Relaxed structures: MgHgH3F

Hydrostatic pressure was applied to MgHgH3F. The atoms and the lattice relaxed at each pressure.

MgHgH3F (Amm2), at 2 GPa, relaxed in PBEsol (ABINIT):
{"group": "Amm2", "cell": {"a": 3.051, "b": 6.391, "c": 6.995}, "sites": [["F", "2a", 0, 0, 0.3238], ["H", "2a", 0, 0, 0.6926], ["H", "4e", 0.5, 0.197, 0.0262], ["Hg", "2a", 0, 0, 0.9463], ["Mg", "2b", 0.5, 0, 0.4849]]}

MgHgH3F (Amm2), at 4 GPa, relaxed in PBEsol (ABINIT):
{"group": "Amm2", "cell": {"a": 3.033, "b": 6.283, "c": 6.897}, "sites": [["F", "2a", 0, 0, 0.3201], ["H", "2a", 0, 0, 0.6899], ["H", "4e", 0.5, 0.1976, 0.0304], ["Hg", "2a", 0, 0, 0.945], ["Mg", "2b", 0.5, 0, 0.4843]]}

MgHgH3F (Amm2), at 8 GPa, relaxed in PBEsol (ABINIT):
{"group": "Amm2", "cell": {"a": 2.999, "b": 6.101, "c": 6.759}, "sites": [["F", "2a", 0, 0, 0.3149], ["H", "2a", 0, 0, 0.685], ["H", "4e", 0.5, 0.1978, 0.0377], ["Hg", "2a", 0, 0, 0.9415], ["Mg", "2b", 0.5, 0, 0.4832]]}
